Relaxed structures from a DFT study of Mo on W's site in WO3 (P21/c)

They can include metastable forms and reference structures, such as a clean host or a free molecule. Learned potentials proposed many of the starting structures, and made any amorphous part.

A periodic cell (MoO120W39, charge -1, atomic moments summing to 1 μB), relaxed in r2SCAN:
160
Lattice="5.0934 -10.3897 7.7434 -10.3788 -5.1948 -7.7494 5.4774 -10.3897 -7.7316" pbc="T T T"
Mo -3.639 -14.335 -13.838
O -1.018 -16.536 -11.561
O -3.694 -14.619 -11.642
O -6.297 -11.348 -11.56
O 0.017 -18.385 -9.919
O -2.58 -17.987 -9.936
W -3.74 -14.191 -9.949
W 1.547 -14.191 -9.943
O -5.27 -13.188 -9.925
O 0.021 -13.191 -9.913
O -2.579 -12.791 -9.941
W -1.063 -21.984 -9.401
O -2.223 -20.586 -9.431
W -1.062 -16.788 -9.399
O -4.825 -15.785 -9.406
O 0.464 -15.789 -9.419
O -2.222 -15.39 -9.424
W -6.345 -11.595 -9.408
W -1.065 -11.595 -9.404
O -4.823 -10.589 -9.414
O -7.508 -10.195 -9.44
O -2.223 -10.194 -9.434
O 1.512 -19.14 -7.788
O 1.515 -13.95 -7.787
O -3.768 -13.932 -7.798
O -3.768 -8.75 -7.792
O -1.134 -22.398 -7.696
O -1.129 -17.203 -7.696
O -6.423 -12.009 -7.705
O -1.14 -12.005 -7.698
O 4.149 -12.006 -7.69
O -6.424 -6.811 -7.702
O -0.042 -20.593 -6.051
W 1.459 -19.517 -6.072
O -2.659 -15.745 -6.052
W -3.831 -14.323 -6.088
W 1.462 -14.324 -6.071
O -5.33 -10.206 -6.061
O -0.042 -10.207 -6.051
O 5.245 -10.202 -6.056
W -3.834 -9.13 -6.077
W 1.457 -9.126 -6.069
O -7.957 -5.365 -6.054
O -5.328 -5.005 -6.065
O 2.619 -20.948 -6.034
O 2.621 -15.756 -6.034
O -0.042 -15.401 -6.048
O 5.239 -15.4 -6.044
O -2.66 -10.551 -6.039
O 2.62 -10.557 -6.032
O 2.959 -23.552 -5.552
O 0.331 -23.195 -5.563
O -2.337 -18.344 -5.555
O 0.329 -17.996 -5.561
O -2.338 -13.152 -5.555
O 2.952 -13.159 -5.551
O -4.955 -12.801 -5.575
O 0.329 -12.802 -5.569
O 5.616 -12.801 -5.565
O -7.62 -7.964 -5.561
O 2.951 -7.96 -5.551
O -4.955 -7.602 -5.576
O 0.326 -7.605 -5.57
W -1.158 -22.123 -5.532
O 2.948 -18.349 -5.548
W -1.171 -16.92 -5.531
W 4.117 -16.921 -5.525
W -6.463 -11.732 -5.538
W -1.172 -11.728 -5.532
W 4.114 -11.721 -5.529
O -2.339 -7.955 -5.549
W -6.461 -6.528 -5.543
W -1.177 -6.531 -5.531
O 1.402 -19.799 -3.907
O -3.884 -14.615 -3.928
O 1.405 -14.606 -3.908
O 6.686 -14.607 -3.902
O -3.883 -9.411 -3.916
O 1.402 -9.409 -3.908
O -3.881 -4.214 -3.916
O 4.079 -21.741 -3.813
O -1.212 -16.54 -3.814
O 4.078 -16.545 -3.809
O -6.491 -11.351 -3.822
O -1.206 -11.352 -3.815
O 4.08 -11.345 -3.814
O -1.207 -6.151 -3.815
W 1.354 -19.384 -2.203
W 6.638 -19.388 -2.199
O -0.176 -18.383 -2.176
O 5.111 -18.386 -2.168
O -2.774 -17.987 -2.198
O 2.511 -17.985 -2.188
O 7.799 -17.991 -2.182
W -3.932 -14.198 -2.228
W 1.356 -14.188 -2.203
W 6.639 -14.189 -2.197
O -5.456 -13.196 -2.181
O -0.174 -13.192 -2.177
O 5.11 -13.189 -2.174
O -2.775 -12.8 -2.198
O 2.512 -12.79 -2.193
W -3.933 -8.996 -2.211
W 1.355 -8.994 -2.203
O -0.175 -7.997 -2.177
O -2.773 -7.6 -2.198
O 2.509 -7.595 -2.191
W 1.356 -3.803 -2.207
O -0.172 -2.802 -2.175
O -2.77 -2.404 -2.197
O 5.555 -20.982 -1.67
O 8.156 -20.588 -1.679
W -1.254 -16.787 -1.664
W 4.032 -16.787 -1.655
O -5.012 -15.784 -1.675
O 0.268 -15.785 -1.67
O 5.555 -15.785 -1.665
O -2.42 -15.389 -1.691
O 2.869 -15.39 -1.685
W -1.254 -11.594 -1.664
W 4.033 -11.593 -1.653
O -5.016 -10.593 -1.68
O 0.268 -10.592 -1.672
O -2.418 -10.199 -1.694
O 2.87 -10.196 -1.687
W -1.253 -6.4 -1.663
O 0.27 -5.398 -1.675
O -2.416 -5.003 -1.691
O 1.329 -13.941 -0.05
O 1.324 -8.751 -0.05
O 6.609 -19.145 -0.042
O 3.954 -17.201 0.049
O -3.962 -13.944 -0.042
O 6.609 -13.945 -0.047
O -1.329 -12.01 0.041
O 3.952 -12.014 0.048
O -1.328 -6.814 0.041
O 1.325 -3.559 -0.047
O 2.43 -15.749 1.705
O 7.717 -15.749 1.704
O 5.049 -15.395 1.69
W 1.261 -14.319 1.665
W 6.553 -14.332 1.668
O 2.433 -10.559 1.703
O -0.236 -10.208 1.677
O 5.051 -10.204 1.676
W 1.261 -9.137 1.664
O 2.429 -5.368 1.705
W 1.266 -3.933 1.667
O 2.765 -13.155 2.197
O 0.149 -12.797 2.169
O 5.429 -12.797 2.177
W -1.372 -11.737 2.203
W 3.926 -11.732 2.213
O 2.757 -7.964 2.192
O 0.139 -7.61 2.171
O 6.497 -14.606 3.832
O 1.208 -9.413 3.828
O 3.894 -11.344 3.929
W 3.841 -11.594 6.079

A periodic cell (MoO120W39, charge +1, atomic moments summing to 1 μB), relaxed in r2SCAN:
160
Lattice="5.0934 -10.3897 7.7434 -10.3788 -5.1948 -7.7494 5.4774 -10.3897 -7.7316" pbc="T T T"
Mo -3.613 -14.527 -13.448
O -1.032 -16.55 -11.577
O -3.705 -14.697 -11.606
O -6.208 -11.458 -11.614
O 0.028 -18.413 -9.913
O -2.59 -18.01 -9.933
W 1.542 -14.212 -9.934
O -5.254 -13.232 -9.887
O 0.019 -13.203 -9.904
O -2.585 -12.826 -9.948
W -3.724 -14.193 -9.796
O -2.231 -20.606 -9.469
O -7.515 -10.22 -9.52
W -1.068 -21.991 -9.408
W -1.05 -16.841 -9.408
O -4.845 -15.811 -9.389
O 0.452 -15.801 -9.42
O -2.233 -15.433 -9.433
W -6.361 -11.605 -9.429
W -1.033 -11.59 -9.394
O -4.831 -10.615 -9.431
O 0.479 -10.599 -9.371
O -2.232 -10.226 -9.426
O 1.547 -19.184 -7.774
O 1.505 -13.964 -7.772
O -3.743 -13.948 -7.821
O -3.776 -8.777 -7.786
O -1.203 -22.364 -7.685
O -1.131 -17.231 -7.701
O -6.447 -11.993 -7.721
O -1.135 -12.037 -7.697
O 4.123 -12.016 -7.66
O -6.385 -6.853 -7.697
O 1.041 -23.546 -6.965
O -7.922 -5.359 -6.2
O -0.071 -20.58 -6.07
W 1.475 -19.572 -6.062
O -2.694 -15.792 -6.065
O -0.092 -15.42 -6.071
O 5.226 -15.405 -6.052
W -3.822 -14.356 -6.084
W 1.401 -14.358 -6.067
O -2.66 -10.602 -6.059
W -3.805 -9.182 -6.077
W 1.452 -9.142 -6.062
O -5.326 -5.013 -6.055
O 2.611 -21.008 -6
O 2.576 -15.795 -6.034
O 2.624 -10.6 -6.018
O -5.328 -10.21 -6.044
O -0.041 -10.233 -6.034
O 5.269 -10.239 -5.986
O 0.487 -23.087 -5.7
W -1.33 -22.023 -5.612
O -2.339 -18.396 -5.569
O 0.339 -18.013 -5.554
O -2.332 -13.196 -5.568
O -4.945 -12.81 -5.619
O 5.598 -12.815 -5.584
O -2.317 -7.998 -5.552
O 2.996 -8.01 -5.572
O -7.623 -7.933 -5.582
O 0.355 -7.62 -5.574
O 2.958 -18.378 -5.537
W -1.165 -16.979 -5.528
W 4.062 -16.906 -5.526
O 2.935 -13.228 -5.499
O 0.335 -12.824 -5.546
W -6.461 -11.752 -5.54
W -1.17 -11.754 -5.519
W 4.045 -11.798 -5.505
O -4.911 -7.623 -5.523
W -6.384 -6.586 -5.547
W -1.175 -6.554 -5.53
O 3.061 -23.633 -5.371
O -3.904 -14.66 -3.979
O 1.394 -19.82 -3.908
O 1.362 -14.649 -3.905
O 6.658 -14.592 -3.912
O -3.865 -9.452 -3.909
O 1.391 -9.44 -3.907
O -3.884 -4.217 -3.907
O 4.126 -21.726 -3.777
O -1.242 -16.567 -3.817
O 4.053 -16.541 -3.812
O -6.456 -11.413 -3.812
O -1.247 -11.415 -3.8
O 4.072 -11.38 -3.8
O -1.198 -6.183 -3.816
W -3.951 -14.279 -2.287
W 1.348 -19.408 -2.202
W 6.638 -19.389 -2.199
O -0.182 -18.398 -2.177
O 5.106 -18.398 -2.168
O -2.785 -18.006 -2.185
O 2.51 -18.017 -2.188
O 7.805 -18.008 -2.193
W 1.349 -14.22 -2.204
W 6.619 -14.204 -2.203
O -0.192 -13.22 -2.151
O 2.497 -12.822 -2.208
W -3.907 -9.035 -2.205
W 1.349 -9.017 -2.205
O -0.176 -8.013 -2.17
O -2.766 -7.632 -2.195
O 2.518 -7.632 -2.22
W 1.324 -3.807 -2.206
O -0.186 -2.787 -2.152
O -2.768 -2.414 -2.173
O -5.44 -13.246 -2.09
O 5.09 -13.211 -2.149
O -2.812 -12.889 -2.08
O 8.15 -20.596 -1.664
W -1.267 -16.821 -1.655
O 0.23 -15.796 -1.67
O 5.543 -15.804 -1.672
O 2.844 -15.423 -1.685
O -5.028 -10.615 -1.666
O 0.237 -10.614 -1.658
O -2.441 -10.261 -1.688
O 2.84 -10.228 -1.676
W -1.255 -6.42 -1.657
O 0.263 -5.407 -1.679
O -2.426 -5.028 -1.692
W 4.026 -16.81 -1.649
O -5.016 -15.767 -1.58
O -2.48 -15.421 -1.62
W -1.252 -11.646 -1.621
W 4.012 -11.618 -1.639
O 1.328 -3.597 -0.057
O 6.607 -19.163 -0.032
O 1.344 -13.966 -0.042
O 6.589 -13.965 -0.042
O 1.305 -8.748 -0.048
O -1.33 -6.825 0.048
O 3.955 -17.216 0.055
O -1.332 -12.04 0.089
O 3.916 -12.018 0.065
O 2.431 -15.774 1.724
O 5.026 -15.393 1.694
W 1.28 -14.33 1.673
W 6.425 -14.203 1.687
O 2.39 -10.56 1.734
O -0.251 -10.195 1.688
O 5.03 -10.187 1.662
W 1.179 -9.075 1.671
O 2.434 -5.356 1.739
W 1.247 -3.946 1.664
O 7.643 -15.772 1.793
O 5.413 -12.742 2.132
O 2.784 -13.171 2.222
O 0.2 -12.782 2.171
W 3.81 -11.646 2.215
O 2.755 -7.971 2.181
O 0.133 -7.586 2.177
W -1.36 -11.789 2.251
O 6.435 -14.567 3.822
O 1.199 -9.419 3.833
O 3.896 -11.319 3.939
W 3.814 -11.607 6.114

A periodic cell (MoO48W15), relaxed in r2SCAN:
64
Lattice="0 -10.3897 0 10.5708 0 0.0118 5.0934 -5.1948 7.7434" pbc="T T T"
O 3.933 -6.791 0.009
O 9.285 -6.788 0.013
O 6.679 -3.56 0.011
O 3.996 -1.587 0.011
O 9.224 -1.59 0.016
W 6.531 -9.128 1.624
W 1.242 -3.939 1.618
O 2.422 -10.57 1.71
O 7.711 -10.569 1.689
O 5.035 -10.169 1.655
O 10.315 -10.147 1.676
O 2.425 -5.364 1.685
O 7.712 -5.402 1.715
O 5.021 -4.961 1.663
O 10.316 -4.973 1.663
Mo 11.801 -9.295 2.133
O 8.11 -8 2.121
O 10.803 -7.554 2.131
O 5.487 -7.548 2.075
W 6.525 -4.087 2.107
O 2.814 -2.785 2.112
O 5.513 -2.36 2.136
O 10.767 -2.348 2.077
W 3.978 -11.782 2.156
W 9.168 -11.774 2.168
O 2.818 -7.993 2.215
W 3.886 -6.58 2.166
W 9.265 -6.595 2.164
O 8.103 -2.809 2.221
O 6.496 -9.369 3.774
O 11.78 -4.17 3.778
O 3.909 -11.395 3.873
O 9.22 -11.351 3.878
O 11.774 -9.43 3.862
O 3.933 -6.161 3.878
O 9.203 -6.216 3.883
O 6.488 -4.239 3.857
O 10.186 -13.209 5.542
O 7.594 -12.776 5.533
O 12.878 -12.777 5.53
W 6.449 -8.982 5.489
O 4.901 -8.014 5.535
O 7.595 -7.583 5.526
W 11.734 -3.787 5.494
O 4.914 -13.231 5.589
O 10.207 -8.045 5.615
O 12.874 -7.588 5.557
W 6.497 -14.147 5.978
W 9.135 -11.587 6.041
W 14.458 -11.637 6.034
O 5.376 -10.599 5.989
O 7.973 -10.191 5.976
O 13.266 -10.216 5.995
W 11.783 -8.957 6.009
W 9.17 -6.437 6.029
W 14.425 -6.389 6.044
O 10.665 -5.406 5.994
O 7.99 -5.02 5.985
O 13.26 -4.996 5.979
O 10.664 -10.615 6.081
O 5.38 -5.422 6.069
O 11.708 -13.982 7.646
O 6.417 -8.788 7.639
O 6.482 -13.953 7.713

A periodic cell (MoO48W15, charge +2), relaxed in r2SCAN:
64
Lattice="0 -10.3897 0 10.5708 0 0.0118 5.0934 -5.1948 7.7434" pbc="T T T"
O 3.958 -6.8 0.014
O 4.074 -1.591 0.037
O 9.413 -6.794 0.099
O 9.312 -1.52 0.051
O 10.831 -9.485 0.66
O 7.706 -5.409 1.541
O 5.03 -4.923 1.641
W 6.639 -4.009 1.624
O 2.447 -10.615 1.706
O 7.661 -10.6 1.709
O 5.023 -10.176 1.742
W 6.454 -9.033 1.668
O 2.405 -5.361 1.707
W 1.147 -3.805 1.665
O 10.306 -4.942 1.767
O 10.199 -9.953 1.864
O 2.786 -8.001 2.039
Mo 1.49 -9.221 2.1
O 8.095 -7.992 2.118
O 5.427 -7.532 2.085
W 3.877 -6.352 2.113
O 2.852 -2.813 2.093
O 10.773 -2.267 2.081
W 4.053 -11.844 2.222
W 9.056 -11.708 2.155
W 9.297 -6.616 2.245
O 8.142 -2.874 2.188
O 5.584 -2.384 2.226
O 10.809 -7.517 2.423
O 6.552 -4.317 3.696
O 6.536 -9.335 3.799
O 11.839 -4.121 3.8
O 3.89 -11.451 3.926
O 9.186 -11.34 3.864
O 11.871 -9.558 3.921
O 3.864 -6.188 3.853
O 9.019 -6.131 3.927
W 6.487 -3.846 5.374
O 7.627 -12.85 5.51
W 6.513 -9.045 5.527
O 10.235 -7.974 5.536
W 11.816 -3.838 5.53
O 5.001 -13.256 5.625
O 10.251 -13.161 5.556
O 12.948 -12.815 5.635
O 4.925 -8.01 5.576
O 7.608 -7.579 5.612
O 12.911 -7.62 5.559
W 11.723 -8.948 5.683
W 9.191 -11.649 6.043
O 5.375 -10.596 5.973
O 7.958 -10.24 5.971
O 5.39 -5.399 5.952
O 10.583 -5.353 5.958
O 13.234 -5.067 5.982
W 14.433 -11.595 6.128
O 10.641 -10.56 6.109
O 13.265 -10.224 6.148
W 14.498 -6.447 6.053
W 9.07 -6.345 6.086
O 7.875 -4.95 6.243
O 11.66 -14.001 7.68
O 6.374 -8.798 7.674
O 11.712 -8.675 7.666

A periodic cell (MoO48W15, charge +2), relaxed in HSE06:
64
Lattice="0 -10.3897 0 10.5708 0 0.0118 5.0934 -5.1948 7.7434" pbc="T T T"
O 9.246 -6.772 0.023
O 4.007 -1.587 0.008
O 9.199 -1.557 0.039
O 3.902 -6.789 0.074
O 0.847 -7.973 0.788
O 2.459 -10.507 1.545
W 6.561 -9.2 1.646
O 5.047 -4.997 1.62
O 10.338 -5.021 1.648
W 1.271 -4.027 1.642
W 6.444 -3.939 1.634
O 5.061 -10.213 1.674
O 7.678 -5.368 1.688
O 7.757 -10.573 1.788
O 10.365 -10.245 1.762
O 2.477 -5.371 1.818
Mo 11.814 -9.345 2.041
O 8.11 -7.984 2.118
O 5.512 -7.584 2.059
O 10.887 -7.499 2.054
W 9.07 -6.48 2.113
O 2.767 -2.72 2.114
O 5.472 -2.39 2.144
O 10.721 -2.429 2.062
W 3.941 -11.769 2.162
W 3.937 -6.661 2.247
O 8.038 -2.856 2.181
W 9.172 -1.486 2.218
O 2.866 -8.041 2.376
O 6.45 -4.258 3.73
O 6.461 -9.339 3.807
O 9.214 -6.236 3.827
O 11.733 -4.142 3.804
O 9.205 -11.516 3.918
O 3.86 -11.375 3.851
O 11.756 -9.473 3.868
O 4.061 -6.197 3.936
W 6.436 -3.853 5.404
O 12.941 -12.856 5.544
W 6.493 -9.015 5.515
O 7.687 -7.672 5.54
O 12.951 -7.673 5.55
W 11.757 -3.814 5.512
O 4.97 -13.187 5.57
O 7.608 -12.932 5.633
O 10.269 -7.974 5.576
O 10.244 -13.184 5.66
W 11.759 -8.969 5.666
O 5.002 -7.942 5.661
O 7.883 -10.33 5.937
O 13.217 -5.096 5.925
O 5.281 -10.554 5.986
O 13.169 -10.284 6.015
O 10.587 -5.372 5.985
O 7.874 -5.076 6.01
W 9.14 -11.637 6.113
W 14.414 -11.613 6.057
O 10.565 -10.55 6.099
W 9.119 -6.397 6.056
W 14.481 -6.382 6.093
O 5.359 -5.275 6.203
O 11.768 -14.087 7.681
O 6.502 -8.894 7.681
O 11.712 -8.753 7.664

A periodic cell (MoO48W15, charge +1, net moment 1 μB), relaxed in HSE06:
64
Lattice="0 -10.3897 0 10.5708 0 0.0118 5.0934 -5.1948 7.7434" pbc="T T T"
O 9.24 -6.762 0.025
O 9.201 -1.561 0.038
O 3.894 -6.798 0.072
O 0.886 -7.957 0.804
O 2.442 -10.511 1.628
W 6.556 -9.199 1.643
O 5.041 -4.999 1.621
O 10.339 -5.013 1.642
W 1.268 -4.027 1.637
O 5.048 -10.194 1.675
O 10.327 -10.233 1.75
O 7.678 -5.38 1.695
W 6.431 -3.934 1.661
O 7.733 -10.592 1.781
O 2.47 -5.382 1.811
W 3.913 -11.758 2.138
Mo 11.769 -9.333 2.095
O 8.112 -8.009 2.109
O 5.514 -7.58 2.058
O 10.895 -7.485 2.065
W 9.058 -6.49 2.081
O 2.765 -2.736 2.099
O 5.459 -2.372 2.092
O 10.724 -2.424 2.063
W 3.933 -6.662 2.249
O 8.048 -2.859 2.185
W 9.173 -1.481 2.215
O 2.872 -8.038 2.404
O 6.433 -4.232 3.723
O 6.461 -9.346 3.802
O 9.209 -6.243 3.809
O 11.739 -4.144 3.799
O 9.205 -11.507 3.916
O 3.89 -11.423 3.856
O 11.737 -9.469 3.889
O 4.064 -6.182 3.936
W 6.475 -3.869 5.413
O 12.945 -12.861 5.541
W 6.487 -9.014 5.51
O 7.652 -7.655 5.531
O 12.951 -7.651 5.546
W 11.759 -3.814 5.509
O 4.994 -13.216 5.631
O 7.617 -12.912 5.615
O 10.221 -7.97 5.607
O 10.247 -13.18 5.652
W 11.788 -8.964 5.735
O 4.981 -7.957 5.653
O 7.902 -10.306 5.938
O 13.223 -5.088 5.93
W 14.434 -11.621 6.034
O 5.309 -10.567 5.98
O 13.204 -10.289 5.987
W 9.157 -6.436 6.021
O 10.597 -5.367 5.973
O 7.879 -5.076 5.967
W 9.143 -11.631 6.113
O 10.574 -10.564 6.111
W 14.484 -6.383 6.09
O 5.364 -5.298 6.195
O 11.762 -14.086 7.676
O 6.497 -8.891 7.675
O 11.738 -8.765 7.666
O 9.073 -6.743 7.744

A periodic cell (MoO48W15), relaxed in HSE06:
64
Lattice="0 -10.3897 0 10.5708 0 0.0118 5.0934 -5.1948 7.7434" pbc="T T T"
O 3.959 -6.771 0.045
O 3.963 -1.566 0.047
O 9.256 -6.772 0.052
O 9.25 -1.567 0.052
Mo 1.246 -9.203 1.638
O 2.463 -10.5 1.733
O 7.757 -10.51 1.74
O 5.067 -10.214 1.708
O 10.359 -10.208 1.709
W 6.536 -9.167 1.665
O 2.47 -5.311 1.736
O 7.756 -5.327 1.735
O 5.063 -5.024 1.702
O 10.352 -5.017 1.715
W 1.25 -3.977 1.658
W 6.537 -4.002 1.658
O 5.436 -7.602 2.141
O 10.725 -7.606 2.15
O 5.438 -2.412 2.145
O 10.717 -2.398 2.144
W 3.942 -11.784 2.208
W 9.198 -11.786 2.213
O 2.745 -7.934 2.167
O 8.034 -7.936 2.172
W 3.915 -6.596 2.21
W 9.229 -6.596 2.216
O 2.743 -2.726 2.161
O 8.029 -2.745 2.172
O 6.481 -9.369 3.834
O 6.482 -4.184 3.821
O 11.767 -4.169 3.838
O 3.903 -11.406 3.91
O 9.177 -11.408 3.915
O 11.764 -9.378 3.853
O 3.895 -6.213 3.914
O 9.189 -6.213 3.918
W 6.453 -8.995 5.536
W 11.738 -8.997 5.543
W 6.454 -3.811 5.52
W 11.739 -3.799 5.541
O 4.95 -13.18 5.604
O 10.229 -13.174 5.608
O 7.631 -12.848 5.578
O 12.921 -12.841 5.584
O 4.944 -7.98 5.605
O 10.226 -7.978 5.615
O 7.633 -7.645 5.579
O 12.92 -7.645 5.587
O 5.317 -10.564 6.036
O 10.598 -10.565 6.046
O 7.91 -10.263 6.009
O 13.2 -10.263 6.02
O 5.315 -5.366 6.035
O 10.6 -5.364 6.042
O 7.909 -5.067 6.01
O 13.196 -5.065 6.015
W 9.129 -11.6 6.087
W 14.417 -11.6 6.093
W 9.132 -6.406 6.084
W 14.412 -6.405 6.09
O 6.413 -14.012 7.713
O 11.7 -14.004 7.705
O 6.414 -8.81 7.698
O 11.701 -8.815 7.705

A periodic cell (MoO48W15, charge -1, net moment 1 μB), relaxed in HSE06:
64
Lattice="0 -10.3897 0 10.5708 0 0.0118 5.0934 -5.1948 7.7434" pbc="T T T"
O 3.964 -6.782 0.024
O 9.262 -6.778 0.033
O 3.97 -1.576 0.023
O 9.258 -1.583 0.028
Mo 1.28 -9.124 1.635
O 2.493 -10.527 1.73
O 7.766 -10.503 1.727
O 5.116 -10.252 1.729
O 10.394 -10.288 1.734
W 6.565 -9.101 1.66
O 2.476 -5.319 1.718
O 7.762 -5.306 1.72
O 5.102 -5.053 1.713
O 10.394 -5.064 1.729
W 1.281 -3.91 1.656
W 6.558 -3.925 1.655
O 7.989 -7.907 2.144
O 5.386 -7.648 2.127
O 2.714 -2.734 2.141
O 7.994 -2.709 2.139
O 5.371 -2.456 2.127
O 10.656 -2.483 2.145
W 3.917 -11.696 2.195
W 9.217 -11.696 2.202
O 2.731 -7.915 2.158
O 10.636 -7.671 2.157
W 3.907 -6.533 2.199
W 9.236 -6.523 2.205
O 6.5 -9.377 3.835
O 6.496 -4.187 3.825
O 11.786 -4.191 3.843
O 3.889 -11.401 3.915
O 9.178 -11.398 3.921
O 11.783 -9.391 3.854
O 3.895 -6.197 3.913
O 9.173 -6.197 3.92
W 6.457 -9.004 5.533
W 11.745 -9.006 5.54
W 6.46 -3.819 5.519
W 11.742 -3.809 5.539
O 4.948 -13.187 5.59
O 10.229 -13.182 5.587
O 7.63 -12.844 5.574
O 12.919 -12.84 5.579
O 4.942 -7.988 5.58
O 10.225 -7.985 5.587
O 7.63 -7.643 5.574
O 12.921 -7.641 5.573
O 5.324 -10.571 6.025
O 10.605 -10.571 6.041
O 7.916 -10.261 6.009
O 13.206 -10.261 6.022
O 5.324 -5.374 6.027
O 10.607 -5.373 6.033
O 7.914 -5.065 6.009
O 13.204 -5.063 6.018
W 9.132 -11.607 6.067
W 14.42 -11.61 6.074
W 9.136 -6.417 6.064
W 14.415 -6.414 6.071
O 6.408 -14.007 7.696
O 11.692 -13.999 7.684
O 6.405 -8.807 7.681
O 11.691 -8.799 7.683

A periodic cell (MoO48W15, charge -2), relaxed in HSE06:
64
Lattice="0 -10.3897 0 10.5708 0 0.0118 5.0934 -5.1948 7.7434" pbc="T T T"
O 3.956 -6.787 0.026
O 9.251 -6.786 0.031
O 3.959 -1.583 0.025
O 9.252 -1.586 0.03
O 2.536 -10.463 1.75
O 7.798 -10.469 1.736
O 5.15 -10.296 1.742
W 6.555 -9.061 1.667
Mo 1.267 -9.046 1.651
O 2.522 -5.262 1.728
O 7.8 -5.27 1.726
O 5.148 -5.102 1.729
O 10.43 -5.1 1.744
W 1.268 -3.866 1.662
W 6.553 -3.857 1.662
O 10.42 -10.307 1.762
O 5.327 -7.699 2.129
O 7.954 -2.68 2.144
O 5.325 -2.505 2.119
O 10.611 -2.512 2.146
W 3.886 -11.641 2.206
W 9.21 -11.639 2.214
O 2.666 -7.85 2.168
O 7.943 -7.875 2.156
O 10.59 -7.694 2.151
W 3.899 -6.474 2.212
W 9.2 -6.471 2.216
O 2.661 -2.68 2.152
O 6.503 -4.194 3.845
O 3.889 -11.396 3.941
O 9.168 -11.391 3.947
O 6.503 -9.383 3.855
O 11.787 -9.393 3.873
O 3.899 -6.182 3.939
O 9.161 -6.186 3.943
O 11.789 -4.194 3.861
W 6.459 -3.832 5.536
O 4.945 -13.19 5.598
O 10.225 -13.182 5.593
O 7.62 -12.841 5.591
O 12.91 -12.839 5.593
W 6.451 -9.02 5.551
W 11.744 -9.016 5.558
O 4.939 -7.987 5.586
O 10.222 -7.985 5.593
O 7.621 -7.641 5.588
O 12.913 -7.637 5.585
W 11.737 -3.825 5.556
O 5.319 -10.574 6.037
O 7.915 -10.254 6.026
O 13.205 -10.256 6.036
O 5.324 -5.377 6.044
O 10.602 -5.378 6.041
O 7.914 -5.058 6.028
O 13.204 -5.059 6.032
W 9.127 -11.618 6.072
W 14.411 -11.625 6.076
O 10.601 -10.573 6.053
W 9.126 -6.432 6.069
W 14.413 -6.424 6.076
O 6.393 -14 7.699
O 11.677 -13.994 7.681
O 6.389 -8.795 7.676
O 11.679 -8.788 7.675

A periodic cell (MoO48W15, charge +1, net moment 1 μB), relaxed in HSE06:
64
Lattice="0 -10.3897 0 10.5708 0 0.0118 5.0934 -5.1948 7.7434" pbc="T T T"
O 3.95 -6.783 0.042
O 9.259 -6.795 0.07
O 4.007 -1.596 0.067
O 9.248 -1.574 0.065
O 2.517 -10.461 1.697
O 7.803 -10.499 1.742
O 5.063 -10.224 1.708
O 10.456 -10.233 1.697
W 6.556 -9.176 1.672
Mo 1.115 -8.983 1.654
O 7.733 -5.325 1.704
O 5.057 -5.035 1.684
O 10.351 -5.028 1.702
W 1.251 -3.989 1.661
W 6.491 -3.964 1.658
O 2.486 -5.316 1.761
O 2.762 -7.996 2.145
O 5.447 -7.614 2.122
O 2.716 -2.653 2.148
O 10.715 -2.429 2.139
W 3.975 -11.775 2.234
W 9.203 -11.818 2.209
O 8.03 -7.93 2.195
O 10.704 -7.553 2.172
W 3.93 -6.612 2.198
W 9.108 -6.498 2.214
O 8.024 -2.765 2.183
O 5.46 -2.425 2.201
O 6.475 -9.379 3.827
O 11.768 -9.377 3.833
O 6.485 -4.231 3.811
O 11.775 -4.173 3.825
O 3.918 -11.395 3.924
O 9.199 -11.415 3.901
O 3.912 -6.248 3.897
O 9.142 -6.158 3.911
W 6.462 -9.007 5.532
W 11.742 -9.008 5.524
W 6.462 -3.828 5.504
W 11.75 -3.811 5.528
O 4.969 -13.175 5.591
O 10.251 -13.171 5.612
O 7.653 -12.879 5.551
O 12.943 -12.863 5.584
O 4.961 -7.98 5.618
O 10.243 -7.961 5.588
O 7.652 -7.664 5.583
O 12.94 -7.67 5.586
O 7.898 -10.292 5.994
O 13.184 -10.286 6.038
O 5.304 -5.359 6.048
O 10.587 -5.357 6.041
O 13.187 -5.094 6.004
W 9.132 -11.613 6.081
W 14.419 -11.609 6.109
O 5.307 -10.56 6.053
O 10.585 -10.552 6.051
W 9.133 -6.416 6.111
W 14.417 -6.42 6.099
O 7.888 -5.087 6.059
O 11.721 -14.02 7.716
O 6.369 -13.924 7.722
O 6.437 -8.83 7.705
O 11.676 -8.782 7.713

A periodic cell (MoO48W15, charge +2), relaxed in DD-RSH-CAM:
64
Lattice="0 -10.3897 0 10.5708 0 0.0118 5.0934 -5.1948 7.7434" pbc="T T T"
O 9.262 -6.702 0.018
O 9.201 -1.484 0.032
O 3.899 -6.723 0.062
O 0.797 -8.03 0.789
O 2.496 -10.459 1.594
W 6.564 -9.204 1.648
W 1.278 -4.033 1.648
W 6.444 -3.943 1.637
O 5.105 -10.25 1.727
O 7.724 -5.318 1.743
O 10.385 -5.061 1.704
O 5.095 -5.039 1.656
O 7.798 -10.527 1.843
O 10.415 -10.285 1.81
O 2.516 -5.33 1.87
O 5.47 -7.621 2.012
O 10.84 -7.551 2.028
O 10.677 -2.469 2.01
Mo 11.816 -9.341 2.06
O 8.072 -7.939 2.058
W 9.071 -6.478 2.115
O 7.994 -2.803 2.127
O 2.728 -2.678 2.059
O 5.419 -2.432 2.082
W 3.928 -11.767 2.155
W 3.934 -6.661 2.239
W 9.17 -1.489 2.214
O 2.827 -7.995 2.33
O 6.445 -4.183 3.727
O 3.856 -11.443 3.841
O 6.459 -9.268 3.818
O 9.21 -6.309 3.823
O 11.735 -4.069 3.815
O 9.212 -11.585 3.91
O 11.759 -9.4 3.872
O 4.074 -6.259 3.924
W 6.441 -3.841 5.402
W 6.497 -9.017 5.522
W 11.762 -3.816 5.519
O 5.023 -13.136 5.602
O 12.992 -12.917 5.609
O 10.327 -7.927 5.623
O 7.738 -7.732 5.597
O 13.001 -7.73 5.604
O 10.3 -13.138 5.712
O 7.658 -12.987 5.679
W 11.767 -8.968 5.679
O 5.057 -7.895 5.713
O 5.225 -10.505 5.941
O 7.832 -10.387 5.883
O 10.534 -5.328 5.935
O 13.175 -5.153 5.87
O 7.825 -5.133 5.947
O 13.117 -10.343 5.964
W 9.114 -6.393 6.05
W 9.136 -11.631 6.109
W 14.41 -11.608 6.057
O 10.51 -10.505 6.054
W 14.479 -6.379 6.089
O 5.31 -5.229 6.156
O 11.766 -14.165 7.69
O 6.5 -8.97 7.693
O 11.717 -8.825 7.666
O 9.098 -6.707 7.743
